Li9Sn4 (P63/mmc)

This crystal was derived from Li9Ge4 (P63/mmc) by replacing Ge by Sn.

Method
We optimised the atoms and lattice with plane-wave PBE in GPAW, keeping the symmetry. For comparison we relaxed it with the machine-learned potential MACE-MPA-0.

Computing times, on virtual CPUs of a shared server
Method | k-points | One run
PBE (GPAW) | 8×8×1 | 3.1 min on 6 CPUs
r2SCAN (VASP) | 8×8×1 | not given
MACE-MPA-0 | n/a | 1.1 s on 1 CPU
One run is the wall time to compute the 26-atom cell from scratch, at fixed geometry with those k-points, plus any analysis of its bands, orbitals and charges, which differs between methods.

The density of states is a broadened average over interpolated bands, and can be 20% or more from the value at the Fermi level itself.

Properties
Formation energy (eV/atom): PBE gives −0.376, MACE-MPA-0 gives −0.376
Volume per atom (Å³): PBE gives 19.22, MACE-MPA-0 gives 19.01
Bulk modulus (GPa): MACE-MPA-0 gives 27
Density of states within 0.4 eV of E_F (states/eV per atom): PBE gives 0.24

It has no band gap in PBE, and the states at the Fermi level are mainly Sn p.

Stability
At 0 K, MACE-MPA-0 finds no imaginary vibration at the zone centre.

Structure
The crystal is hexagonal, P63/mmc (No. 194), with a = 4.745 Å, c = 25.627 Å. Its sites are Li 2d (2/3, 1/3, 1/4), 4f (2/3, 1/3, 0.0174), 4f (2/3, 1/3, 0.1315), 4f (1/3, 2/3, 0.0910), 4e (0, 0, 0.1741); Sn 4e (0, 0, 0.0575), 4f (1/3, 2/3, 0.1960).